Relaxed structures: ScInN2

The outermost plane of Sc on both faces of a (010) film of ScInN2 was replaced by Al, Ga or Y. The film has 40 atoms in its cell. They relaxed, at the in-plane lattice that an earlier step gave it.

A (010) film of ScInN2, about 8 Å thick ({110} on the underlying cubic axes), relaxed in PBEsol:
40
Lattice="5.5672 0.0001 0 -1.711 10.5551 0 0 0 19.4656" pbc="T T F"
In 4.662 1.315 6.491
N 0.962 2.594 6.548
N -0.855 5.278 6.513
N 2.894 7.961 6.548
In -0.806 9.24 6.491
N 2.784 0 6.666
Sc 2.911 3.99 6.664
Sc 0.945 6.565 6.664
In 0.056 3.95 8.03
In 3.8 6.605 8.03
N 0 0 8.103
Sc 1.811 1.303 8.053
N 3.579 2.702 8.083
N 1.928 5.278 8.064
N 0.277 7.854 8.083
Sc 2.045 9.252 8.053
N 2.784 0 9.733
In 4.617 1.336 9.733
N 0.97 2.631 9.733
Sc 2.822 3.944 9.733
N -0.855 5.278 9.733
Sc 1.034 6.611 9.733
N 2.886 7.924 9.733
In -0.761 9.219 9.733
N 0 0 11.362
Sc 1.811 1.303 11.413
N 3.579 2.702 11.382
In 0.056 3.95 11.436
N 1.928 5.278 11.401
In 3.8 6.605 11.436
N 0.277 7.854 11.382
Sc 2.045 9.252 11.413
N 2.784 0 12.799
Sc 2.911 3.99 12.801
Sc 0.945 6.565 12.801
N 0.962 2.594 12.917
N 2.894 7.961 12.917
In 4.662 1.315 12.974
N -0.855 5.278 12.952
In -0.806 9.24 12.974

A (010) film of ScInN2, about 8 Å thick ({110} on the underlying cubic axes), relaxed in r2SCAN:
40
Lattice="5.5672 0.0001 0 -1.711 10.5551 0 0 0 19.4656" pbc="T T F"
In 4.652 1.309 6.479
N 0.934 2.582 6.533
N -0.855 5.278 6.508
N 2.922 7.974 6.533
In -0.795 9.247 6.479
N 2.784 0 6.645
Sc 2.928 3.998 6.641
Sc 0.928 6.557 6.641
Sc 1.81 1.307 8.038
In 0.055 3.944 8.028
N 1.928 5.278 8.043
In 3.801 6.611 8.028
Sc 2.046 9.249 8.038
N 0 0 8.095
N 3.589 2.701 8.072
N 0.267 7.854 8.072
N 2.784 0 9.733
In 4.617 1.326 9.733
N 0.962 2.637 9.733
Sc 2.823 3.941 9.733
N -0.855 5.278 9.733
Sc 1.034 6.614 9.733
N 2.894 7.918 9.733
In -0.76 9.229 9.733
N 0 0 11.37
Sc 1.81 1.307 11.428
N 3.589 2.701 11.394
In 0.055 3.944 11.437
N 1.928 5.278 11.423
In 3.801 6.611 11.437
N 0.267 7.854 11.394
Sc 2.046 9.249 11.428
N 2.784 0 12.821
Sc 2.928 3.998 12.825
Sc 0.928 6.557 12.825
N 0.934 2.582 12.932
N 2.922 7.974 12.932
In 4.652 1.309 12.987
N -0.855 5.278 12.958
In -0.795 9.247 12.987

A (010) film of ScInN2, about 8 Å thick ({110} on the underlying cubic axes), with Al for the outermost Sc, relaxed in PBEsol:
40
Lattice="5.5672 0.0001 0 -1.711 10.5551 0 0 0 19.4847" pbc="T T F"
In 4.525 1.281 6.459
In -0.669 9.274 6.459
N 1.427 2.855 6.624
N 2.43 7.7 6.624
N 2.784 0 6.673
N -0.855 5.278 6.677
Al 2.935 4.068 6.892
Al 0.922 6.487 6.892
N 0 0 8.021
Sc 1.834 1.361 8.042
In 0.114 3.892 8.046
In 3.742 6.664 8.046
Sc 2.022 9.195 8.042
N 3.718 2.717 8.083
N 1.928 5.278 8.124
N 0.138 7.838 8.083
N 2.784 0 9.742
In 4.627 1.299 9.742
N 1.001 2.569 9.742
Sc 2.922 4.014 9.742
N -0.855 5.278 9.742
Sc 0.934 6.541 9.742
N 2.856 7.986 9.742
In -0.77 9.257 9.742
Sc 1.834 1.361 11.442
N 3.718 2.717 11.401
In 0.114 3.892 11.438
N 1.928 5.278 11.361
In 3.742 6.664 11.438
N 0.138 7.838 11.401
Sc 2.022 9.195 11.442
N 0 0 11.464
Al 2.935 4.068 12.593
Al 0.922 6.487 12.593
N 2.784 0 12.811
N -0.855 5.278 12.808
N 1.427 2.855 12.861
N 2.43 7.7 12.861
In 4.525 1.281 13.026
In -0.669 9.274 13.026

A (010) film of ScInN2, about 8 Å thick ({110} on the underlying cubic axes), with Al for the outermost Sc, relaxed in r2SCAN:
40
Lattice="5.5672 0.0001 0 -1.711 10.5551 0 0 0 19.4847" pbc="T T F"
In 4.535 1.287 6.448
In -0.678 9.268 6.448
N 2.784 0 6.647
N 1.397 2.85 6.61
N 2.459 7.706 6.61
N -0.855 5.278 6.662
Al 2.911 4.052 6.884
Al 0.945 6.503 6.884
N 0 0 8.009
Sc 1.837 1.363 8.028
In 0.104 3.903 8.035
In 3.752 6.652 8.035
Sc 2.019 9.192 8.028
N 3.717 2.72 8.068
N 1.928 5.278 8.1
N 0.14 7.835 8.068
N 2.784 0 9.742
In 4.628 1.299 9.742
N 0.985 2.579 9.742
Sc 2.916 4.009 9.742
N -0.855 5.278 9.742
Sc 0.94 6.546 9.742
N 2.872 7.976 9.742
In -0.772 9.256 9.742
N 3.717 2.72 11.417
In 0.104 3.903 11.449
N 1.928 5.278 11.385
In 3.752 6.652 11.449
N 0.14 7.835 11.417
N 0 0 11.476
Sc 1.837 1.363 11.456
Sc 2.019 9.192 11.456
Al 2.911 4.052 12.6
Al 0.945 6.503 12.6
N 2.784 0 12.838
N -0.855 5.278 12.823
N 1.397 2.85 12.875
N 2.459 7.706 12.875
In 4.535 1.287 13.037
In -0.678 9.268 13.037

A (010) film of ScInN2, about 8 Å thick ({110} on the underlying cubic axes), with Ga for the outermost Sc, relaxed in PBEsol:
40
Lattice="5.5672 0.0001 0 -1.711 10.5551 0 0 0 19.4847" pbc="T T F"
In 4.617 1.348 6.475
In -0.76 9.207 6.475
N 1.109 2.685 6.634
N -0.855 5.278 6.643
N 2.747 7.87 6.634
N 2.784 0 6.657
Ga 2.746 3.944 6.785
Ga 1.11 6.611 6.785
N 0 0 8.058
Sc 1.839 1.298 8.066
N 3.653 2.676 8.09
In 0.035 3.941 8.063
N 1.928 5.278 8.105
In 3.821 6.614 8.063
N 0.204 7.879 8.09
Sc 2.017 9.257 8.066
N 2.784 0 9.742
In 4.642 1.311 9.742
N 0.998 2.603 9.742
Sc 2.853 3.96 9.742
N -0.855 5.278 9.742
Sc 1.004 6.595 9.742
N 2.858 7.953 9.742
In -0.785 9.245 9.742
N 0 0 11.427
Sc 1.839 1.298 11.418
N 3.653 2.676 11.394
In 0.035 3.941 11.422
N 1.928 5.278 11.379
In 3.821 6.614 11.422
N 0.204 7.879 11.394
Sc 2.017 9.257 11.418
Ga 2.746 3.944 12.7
Ga 1.11 6.611 12.7
N 2.784 0 12.827
N -0.855 5.278 12.842
N 1.109 2.685 12.85
N 2.747 7.87 12.85
In 4.617 1.348 13.01
In -0.76 9.207 13.01

A (010) film of ScInN2, about 8 Å thick ({110} on the underlying cubic axes), with Ga for the outermost Sc, relaxed in r2SCAN:
40
Lattice="5.5672 0.0001 0 -1.711 10.5551 0 0 0 19.4847" pbc="T T F"
In 4.622 1.356 6.462
In -0.766 9.199 6.462
N 2.784 0 6.634
N 1.089 2.685 6.62
N -0.855 5.278 6.624
N 2.767 7.87 6.62
Ga 2.735 3.938 6.774
Ga 1.121 6.617 6.774
N 0 0 8.047
Sc 1.841 1.301 8.05
Sc 2.016 9.254 8.05
N 3.654 2.681 8.076
In 0.029 3.949 8.053
N 1.928 5.278 8.082
In 3.827 6.607 8.053
N 0.202 7.874 8.076
N 2.784 0 9.742
In 4.642 1.309 9.742
N 0.984 2.611 9.742
Sc 2.846 3.955 9.742
N -0.855 5.278 9.742
Sc 1.01 6.601 9.742
N 2.873 7.944 9.742
In -0.786 9.246 9.742
N 0 0 11.437
Sc 1.841 1.301 11.435
N 3.654 2.681 11.409
In 0.029 3.949 11.432
N 1.928 5.278 11.403
In 3.827 6.607 11.432
N 0.202 7.874 11.409
Sc 2.016 9.254 11.435
Ga 2.735 3.938 12.711
Ga 1.121 6.617 12.711
N 2.784 0 12.851
N 1.089 2.685 12.864
N -0.855 5.278 12.861
N 2.767 7.87 12.864
In 4.622 1.356 13.022
In -0.766 9.199 13.022

A (010) film of ScInN2, about 8 Å thick ({110} on the underlying cubic axes), with Y for the outermost Sc, relaxed in PBEsol:
40
Lattice="5.5672 0.0001 0 -1.711 10.5551 0 0 0 19.4847" pbc="T T F"
In 4.64 1.258 6.529
N 0.875 2.527 6.525
Y 2.853 3.889 6.489
N -0.855 5.278 6.455
Y 1.003 6.666 6.489
N 2.981 8.029 6.525
In -0.784 9.297 6.529
N 2.784 0 6.693
In 0.035 3.963 8.022
In 3.821 6.592 8.022
N 0 0 8.15
Sc 1.794 1.289 8.11
N 3.578 2.655 8.114
N 1.928 5.278 8.081
N 0.279 7.901 8.114
Sc 2.062 9.266 8.11
N 2.784 0 9.742
In 4.609 1.366 9.742
N 0.973 2.639 9.742
Sc 2.81 3.953 9.742
N -0.855 5.278 9.742
Sc 1.047 6.602 9.742
N 2.883 7.916 9.742
In -0.753 9.189 9.742
N 0 0 11.335
Sc 1.794 1.289 11.375
N 3.578 2.655 11.37
N 1.928 5.278 11.404
N 0.279 7.901 11.37
Sc 2.062 9.266 11.375
In 0.035 3.963 11.462
In 3.821 6.592 11.462
N 2.784 0 12.792
In 4.64 1.258 12.955
N 0.875 2.527 12.96
Y 2.853 3.889 12.996
N -0.855 5.278 13.029
Y 1.003 6.666 12.996
N 2.981 8.029 12.96
In -0.784 9.297 12.955

A (010) film of ScInN2, about 8 Å thick ({110} on the underlying cubic axes), with Y for the outermost Sc, relaxed in r2SCAN:
40
Lattice="5.5672 0.0001 0 -1.711 10.5551 0 0 0 19.4847" pbc="T T F"
N -0.855 5.278 6.45
In 4.636 1.254 6.521
N 0.861 2.522 6.513
Y 2.861 3.889 6.46
Y 0.995 6.666 6.46
N 2.995 8.033 6.513
In -0.78 9.302 6.521
N 2.784 0 6.672
In 0.033 3.961 8.019
In 3.823 6.594 8.019
N 0 0 8.141
Sc 1.796 1.294 8.099
N 3.591 2.653 8.104
N 1.928 5.278 8.065
N 0.266 7.903 8.104
Sc 2.06 9.261 8.099
N 2.784 0 9.742
In 4.61 1.359 9.742
N 0.964 2.643 9.742
Sc 2.81 3.955 9.742
N -0.855 5.278 9.742
Sc 1.046 6.601 9.742
N 2.892 7.913 9.742
In -0.753 9.196 9.742
N 0 0 11.344
Sc 1.796 1.294 11.386
N 3.591 2.653 11.381
N 1.928 5.278 11.42
N 0.266 7.903 11.381
Sc 2.06 9.261 11.386
In 0.033 3.961 11.465
In 3.823 6.594 11.465
N 2.784 0 12.813
In 4.636 1.254 12.964
N 0.861 2.522 12.972
Y 2.861 3.889 13.025
N -0.855 5.278 13.035
Y 0.995 6.666 13.025
N 2.995 8.033 12.972
In -0.78 9.302 12.964
